Relaxed structures: CdZnSeTe

Films of CdZnSeTe with (11-20) faces were cut to different thicknesses. Each has the bulk's composition, and bare surfaces. Indices refer to the conventional cell of the ordered crystal (P3m1). The in-plane lattice was held at the bulk's, and all atoms relaxed.

CdZnSeTe (P3m1), relaxed in PBEsol (GPAW):
{"group": "P3m1", "cell": {"a": 4.282, "c": 7.025}, "sites": [["Cd", "1c", "2/3", "1/3", 0.9899], ["Se", "1a", 0, 0, 0.861], ["Te", "1c", "2/3", "1/3", 0.3877], ["Zn", "1a", 0, 0, 0.5131]]}

The (11-20) surface of CdZnSeTe (P3m1), 4.3 Å film, relaxed in PBEsol (GPAW):
8
Lattice="7.0246 0 0 0 7.416 0 0 0 15.146" pbc="T T F"
Se 1.117 3.751 6.312
Te 4.413 6.146 6.269
Zn 3.301 4.026 7.218
Cd 6.961 5.853 7.234
Zn 3.301 0.318 7.928
Cd 6.961 2.145 7.912
Se 1.117 0.043 8.834
Te 4.413 2.438 8.877

The (11-20) surface of CdZnSeTe (P3m1), 6.4 Å film, relaxed in PBEsol (GPAW):
12
Lattice="7.0246 0 0 0 7.416 0 0 0 17.2921" pbc="T T F"
Te 4.313 6.342 6.33
Se 1.045 3.575 6.361
Cd 6.908 5.781 6.942
Zn 3.264 4.109 6.993
Cd 0.255 2.538 8.646
Te 4.421 2.458 8.646
Zn 3.553 7.316 8.646
Se 1.066 7.401 8.646
Zn 3.264 4.109 10.299
Cd 6.908 5.781 10.351
Se 1.045 3.575 10.931
Te 4.313 6.342 10.962

The (11-20) surface of CdZnSeTe (P3m1), 8.6 Å film, relaxed in PBEsol (GPAW):
16
Lattice="7.0246 0 0 0 7.416 0 0 0 19.4381" pbc="T T F"
Se 1.027 3.625 6.332
Te 4.308 6.3 6.302
Zn 3.225 4.115 7.065
Cd 6.87 5.779 7.069
Cd 0.182 2.497 8.518
Zn 3.516 7.363 8.54
Te 4.383 2.461 8.691
Se 1.051 7.411 8.7
Se 1.051 3.703 10.738
Te 4.383 6.169 10.747
Zn 3.516 3.655 10.898
Cd 0.182 6.205 10.92
Zn 3.225 0.407 12.374
Cd 6.87 2.071 12.369
Te 4.308 2.592 13.136
Se 1.027 7.333 13.106
